Crystal record: V6MoRh (Cmmm)

The starting structure is a calculated one from the Alexandria database (agm005787644).

Structure relaxed by r2SCAN in our DFT code. Relaxed separately: the hybrid HSE06 (our DFT code) and PBEsol (our DFT code).

Computing times, on virtual CPUs of a shared AMD EPYC server
Method | k-points | One run
r2SCAN (our DFT code) | 7×7×8 | 57 s on 1 CPU
PBEsol (our DFT code) | 7×7×8 | 34 s on 1 CPU
r2SCAN-L (VASP) | 7×7×8 | not given
r2SCAN+SOC (our DFT code) | 7×7×8 | 85 s on 2 CPUs
HSE06 (our DFT code) | 6×6×7 | 47 s on 4 CPUs
HISS (our DFT code) | 6×6×7 | 60 s on 4 CPUs
One run is the wall time to compute the 8-atom cell from scratch, at fixed geometry with those k-points, plus any analysis of its bands, orbitals and charges, which differs between methods.

The resistivity is only the part that phonons cause in a perfect, ordered crystal, by the Boltzmann equation with harmonic phonons and no thermal expansion. In tests, half of 74 compounds measured 1.1 to 2 times r2SCAN's value, or 1.2 to 2.1 times PBEsol's, in part from their defects. A quarter measured more, carbides often several times as much, and a few about a third less than was computed. The mean over directions is the inverse of the mean conductivity, and is near a polycrystal's value. HSE06 tends to make a metal's bands too wide and its moments too large, so a GGA is often nearer to measurement.

{"space_group": "Cmmm (No. 65)", "abc_angstrom": [5.995, 8.552, 4.204], "angles": [90, 90, 90], "sites": [["V", "4e", 0.25, 0.25, 0], ["V", "4h", 0.2437, 0, 0.5], ["V", "4j", 0, 0.2508, 0.5], ["Mo", "2a", 0, 0, 0], ["Rh", "2b", 0, 0.5, 0]]}

Property | Method and value
Formation energy (eV/atom) | r2SCAN gives −0.227, HSE06 gives −0.271, PBEsol gives −0.211
Volume per atom (Å³) | r2SCAN gives 13.47, HSE06 gives 13.26, PBEsol gives 13.20
Resistivity from phonons at 300 K (mean over directions), in μΩ cm | r2SCAN gives 16.4, PBEsol gives 13.7
Bulk modulus (GPa) | PBEsol gives 228

It has no band gap in r2SCAN, and the states at the Fermi level are mainly V d. It has none in HSE06 or HISS either.

At 0 K, r2SCAN finds no imaginary vibration in a supercell of 96 atoms, though HSE06 finds almost no stiffness against one strain.